Computed properties of Y2PdNiAl4 (Amm2)

Y2PdNiAl4 was derived from Y2PdAuAl4 (Amm2) by replacing Au by Ni.

Method
Our DFT code relaxed the cell in r2SCAN, with our DFT code's soft PAW datasets, plane waves to 500 eV, Gaussian smearing of 0.1 eV. A copy was also relaxed with PBEsol (our DFT code) and the machine-learned potential PET-OMat-S.

Computing times, on virtual CPUs of a shared AMD EPYC server
Method | k-points | One run
r2SCAN (our DFT code) | 6×10×10 | 2.1 min on 1 CPU
PBEsol (our DFT code) | 6×10×10 | 91 s on 1 CPU
OFR2 (VASP) | 6×10×10 | not given
LAK (VASP) | 6×10×10 | not given
HSE06 (our DFT code) | 5×8×8 | 2.5 min on 6 CPUs
HSEsol (our DFT code) | 5×8×8 | 1.8 min on 6 CPUs
PET-OMat-S | n/a | under 1 s on 1 CPU
One run is the wall time to compute the 8-atom cell from scratch, at fixed geometry with those k-points, plus any analysis of its bands, orbitals and charges, which differs between methods.

The properties listed below are for a state with no moment on Ni. The resistivity is only the part that phonons cause in a perfect, ordered crystal, by the Boltzmann equation with harmonic phonons and no thermal expansion. In tests, half of 74 compounds measured 1.1 to 2 times r2SCAN's value, or 1.2 to 2.1 times PBEsol's, in part from their defects. A quarter measured more, carbides often several times as much, and a few about a third less than was computed. The mean over directions is the inverse of the mean conductivity, and is near a polycrystal's value.

Structure
The crystal is orthorhombic (Amm2). Its primitive cell in POSCAR format:
Y2PdNiAl4
1.0
6.9215 0 0
0 2.0641 5.1682
0 -2.0641 5.1682
Al Y Pd Ni
4 2 1 1
Direct
0.2043 0.7315 0.7315
0.7957 0.7315 0.7315
0.3117 0.4188 0.4188
0.6883 0.4188 0.4188
0 0.0108 0.0108
0.5 0.1356 0.1356
0 0.2889 0.2889
0.5 0.8609 0.8609

Properties
Method | Formation energy (eV/atom) | Volume per atom (Å³) | Resistivity from phonons at 300 K (mean over directions), in μΩ cm | Bulk modulus (GPa)
r2SCAN | −0.765 | 18.46 | 24.6 | n/a
PBEsol | −0.733 | 18.03 | 28.1 | 97
PET-OMat-S | −0.718 | 18.55 | n/a | 89

It has no band gap in r2SCAN. It has none in HSE06 or HSEsol either.

Stability
At 0 K, r2SCAN finds no imaginary vibration in a supercell of 144 atoms.